Relaxed structures: FeCoSi4

Films of FeCoSi4 with (11-20) faces were cut to different thicknesses. Each has the bulk's composition, and bare surfaces. Indices refer to the conventional cell of the ordered crystal (R-3m). On the cubic axes of the simpler crystal in which Fe and Co aren't told apart, (11-20) is of the type {110}. The in-plane lattice was held at the bulk's, and all atoms relaxed.

The (11-20) surface of FeCoSi4 (R-3m), 3.8 Å film, relaxed in PBEsol (GPAW) (doubtful):
12
Lattice="6.539 -0.0001 0 -2.1847 6.1713 0 0 0 14.8898" pbc="T T F"
Fe 3.27 0 6.405
Co -1.092 3.086 6.432
Si 5.479 0.762 6.586
Si -1.124 5.409 6.586
Si 3.276 2.318 6.65
Si 1.078 3.854 6.65
Si 2.171 0.768 8.24
Si 2.184 5.403 8.24
Si -0.032 2.323 8.304
Si 4.386 3.848 8.304
Co 0 0 8.458
Fe 2.177 3.086 8.485

The (11-20) surface of FeCoSi4 (R-3m), 5.7 Å film, relaxed in PBEsol (GPAW) (doubtful):
18
Lattice="6.539 -0.0001 0 -2.1847 6.1713 0 0 0 16.7797" pbc="T T F"
Fe 3.27 0 6.431
Co -1.092 3.086 6.499
Si 5.425 0.776 6.574
Si 3.31 2.267 6.627
Si 1.044 3.904 6.627
Si -1.071 5.395 6.574
Co 0 0 8.39
Si 2.212 0.735 8.39
Si -0.016 2.31 8.39
Fe 2.177 3.086 8.39
Si 4.37 3.861 8.39
Si 2.142 5.437 8.39
Si 5.425 0.776 10.205
Si 3.31 2.267 10.153
Si 1.044 3.904 10.153
Si -1.071 5.395 10.205
Fe 3.27 0 10.348
Co -1.092 3.086 10.281

The (11-20) surface of FeCoSi4 (R-3m), 7.6 Å film, relaxed in PBEsol (GPAW) (doubtful):
24
Lattice="6.539 -0.0001 0 -2.1847 6.1713 0 0 0 18.6695" pbc="T T F"
Fe 3.27 0 6.376
Co -1.092 3.086 6.457
Si 5.451 0.769 6.552
Si 3.298 2.288 6.626
Si 1.057 3.883 6.626
Si -1.096 5.402 6.552
Si 2.197 0.744 8.309
Si 2.157 5.427 8.309
Co 0 0 8.419
Si -0.014 2.312 8.357
Fe 2.177 3.086 8.436
Si 4.369 3.859 8.357
Fe 3.27 0 10.233
Si 5.461 0.774 10.313
Co -1.092 3.086 10.251
Si -1.107 5.398 10.313
Si 3.249 2.341 10.361
Si 1.105 3.83 10.361
Si 2.149 0.797 12.044
Si 2.205 5.374 12.044
Si -0.004 2.316 12.118
Si 4.359 3.855 12.118
Co 0 0 12.212
Fe 2.177 3.086 12.293
